Relaxed structures: Ti2NbTa2C5

Biaxial strain was applied to Ti2NbTa2C5 in the (100) plane. Positive strain is tensile. Indices refer to the conventional cell of the ordered crystal (C2/m). The atoms and the rest of the lattice relaxed, so that the only stress is the imposed one.

Ti2NbTa2C5 (C2/m), +0.75% biaxial strain in the (100) plane, relaxed in PBE (GPAW):
{"group": "C2/m", "cell": {"a": 10.362, "b": 3.158, "c": 7.723, "beta": 119.81}, "sites": [["C", "2c", 0, 0, 0.5], ["C", "4i", 0.0991, 0.5, 0.8969], ["C", "4i", 0.2012, 0, 0.3039], ["Nb", "2a", 0, 0, 0], ["Ta", "4i", 0.196, 0, 0.7936], ["Ti", "4i", 0.1025, 0.5, 0.4012]]}

Ti2NbTa2C5 (C2/m), +1.5% biaxial strain in the (100) plane, relaxed in PBE (GPAW):
{"group": "C2/m", "cell": {"a": 10.344, "b": 3.182, "c": 7.78, "beta": 120.04}, "sites": [["C", "2c", 0, 0, 0.5], ["C", "4i", 0.099, 0.5, 0.8968], ["C", "4i", 0.2015, 0, 0.3037], ["Nb", "2a", 0, 0, 0], ["Ta", "4i", 0.1957, 0, 0.7937], ["Ti", "4i", 0.1028, 0.5, 0.4014]]}

Ti2NbTa2C5 (C2/m), +2.25% biaxial strain in the (100) plane, relaxed in PBE (GPAW):
{"group": "C2/m", "cell": {"a": 10.327, "b": 3.205, "c": 7.838, "beta": 120.27}, "sites": [["C", "2c", 0, 0, 0.5], ["C", "4i", 0.099, 0.5, 0.8968], ["C", "4i", 0.2018, 0, 0.3035], ["Nb", "2a", 0, 0, 0], ["Ta", "4i", 0.1954, 0, 0.7937], ["Ti", "4i", 0.1031, 0.5, 0.4015]]}

Ti2NbTa2C5 (C2/m), +2.25% biaxial strain in the (100) plane, other dimensions held, relaxed in PBE (GPAW):
{"group": "C2/m", "cell": {"a": 10.44, "b": 3.205, "c": 7.838, "beta": 120.13}, "sites": [["C", "2c", 0, 0, 0.5], ["C", "4i", 0.0992, 0.5, 0.897], ["C", "4i", 0.2018, 0, 0.3032], ["Nb", "2a", 0, 0, 0], ["Ta", "4i", 0.1952, 0, 0.7934], ["Ti", "4i", 0.1031, 0.5, 0.4013]]}
